Crystal record: HgAl2Se2 (R-3m)

This crystal was modelled from HgGa2Se2 (C2/m) by replacing Ga by Al.

Structure relaxed by HSE06 in the program VASP. Relaxed separately: r2SCAN (VASP), the machine-learned potential PET-OMAD-S and mBEEF (VASP).

Computing times, on virtual CPUs of a shared Intel Xeon server
Method | k-points | One run
HSE06 (VASP) | 4×4×4 | 3.1 min on 6 CPUs
r2SCAN (VASP) | 7×7×7 | 1.9 min on 1 CPU
mBEEF (VASP) | 7×7×7 | 3.8 min on 1 CPU
MN15 (VASP) | 4×4×4 | 3.6 min on 6 CPUs
PET-OMAD-S | n/a | under 1 s on 1 CPU
One run is the wall time to compute the 5-atom cell from scratch, at fixed geometry with those k-points, plus any analysis of its bands, orbitals and charges, which differs between methods. Semilocal runs correct the energies, forces and stresses of HSE06 (VASP) for a coarse k-mesh, and a single run's time leaves them out.

Spin-orbit coupling is left out of the properties listed below, though the crystal holds Hg. mBEEF is a meta-GGA that was fitted to molecules, solids and adsorption together. mBEEF typically makes a semiconductor's gap 0.5 eV too narrow. The HSE06 k-mesh is coarse, which can put its gap about 0.05 eV off.

The crystal is trigonal (R-3m). Its primitive cell in POSCAR format:
HgAl2Se2
1.0
3.249 -1.8758 0.0224
3.249 1.8758 0.0224
-2.2503 0 12.2295
Al Se Hg
2 2 1
Direct
0.4651 0.4651 0.3952
0.5349 0.5349 0.6048
0.2327 0.2327 0.6981
0.7673 0.7673 0.3019
0 0 0

Property | Method and value
Band gap (eV) | HSE06 gives 1.97, r2SCAN gives 1.72, mBEEF gives 2.07
Formation energy (eV/atom) | HSE06 gives −0.665, r2SCAN gives −0.640, PET-OMAD-S gives −0.477, mBEEF gives −0.658
Volume per atom (Å³) | HSE06 gives 29.85, r2SCAN gives 28.02, PET-OMAD-S gives 26.28, mBEEF gives 30.56
Bulk modulus (GPa) | PET-OMAD-S gives 21
Harmonic-mean electron mass (m_e) | r2SCAN gives 0.332, mBEEF gives 0.481
Harmonic-mean hole mass (m_e) | r2SCAN gives 0.63, mBEEF gives 0.96
Shear modulus (GPa) | PET-OMAD-S gives 11
Highest TO phonon at Γ (cm⁻¹) | PET-OMAD-S gives 441

In HSE06 the gap is indirect. MN15 typically makes a semiconductor's gap 1.1 eV too wide. The hybrid MN15 in the program VASP disagrees on the band gap, giving 3.57 eV. Local-orbital LDA in the program SIESTA disagrees on the band gap, giving 0.81 eV.

At 0 K, PBEsol in the program VASP finds a vibration that is very soft or unstable.